Monoclinic MgCu2CoO4 from first principles

MgCu2CoO4 was built from MgCd2ZnO4 (P3m1; itself made from ZnO by substitution) by replacing Zn by Co, then replacing Cd by Cu.

PBEsol: plane-wave DFT, gave the structure
SevenNet-l3i5: machine-learned potential, relaxed for itself

Computing times, on virtual CPUs of a shared Intel Xeon (Granite Rapids) server
Method | k-points | One run
PBEsol | 10×6×3 | 2.1 min on 12 CPUs
SevenNet-l3i5 | n/a | 1 s on 1 CPU
One run is the wall time to compute the 16-atom cell from scratch, at fixed geometry with those k-points, plus any analysis of its bands, orbitals and charges, which differs between methods.

To within 0.02 Å, the relaxed crystal has the higher symmetry Cm. In a test of crystals so near a higher symmetry, about one in twenty had stopped over 1 meV per atom short of its minimum. PBEsol often misses the gap of magnetic compounds like this one. The density of states is a broadened average over interpolated bands, and can be 20% or more from the value at the Fermi level itself. Bulk MgCu2CoO4 was computed with one antiparallel order, which can lower its symmetry. At its relaxed geometry under PBEsol, the parallel order ends about 105 meV per magnetic atom higher, and no other order was tried.

The crystal is monoclinic (Pm). Its primitive cell in POSCAR format:
MgCu2CoO4
1.0
0 3.2142 0
-0.1422 0 -5.4796
-10.2326 0 -0.2274
O Mg Co Cu
8 2 2 4
Direct
0 0.9932 0.4364
0.5 0.1773 0.1973
0 0.041 0.9465
0.5 0.1358 0.6927
0.5 0.4933 0.4365
0 0.6771 0.1974
0.5 0.5409 0.9464
0 0.6356 0.693
0.5 0.1516 0.4999
0 0.6515 0.5002
0 0.0044 0.247
0.5 0.5045 0.2471
0.5 0.202 0.9882
0 0.9617 0.752
0 0.7022 0.9879
0.5 0.4612 0.7526

Formation energy (eV/atom): PBEsol gives −1.035
Volume per atom (Å³): PBEsol gives 11.26, SevenNet-l3i5 gives 11.96
Bulk modulus (GPa): SevenNet-l3i5 gives 88
Density of states within 0.4 eV of E_F (states/eV per atom): PBEsol gives 0.79

It has no band gap in PBEsol, and the states at the Fermi level are mainly Cu d, O p and Co d. The hybrid HSEsol in a DFT program has no result, as its electronic state failed the program's own checks.

At 0 K, SevenNet-l3i5 finds no imaginary vibration in a supercell of 32 atoms.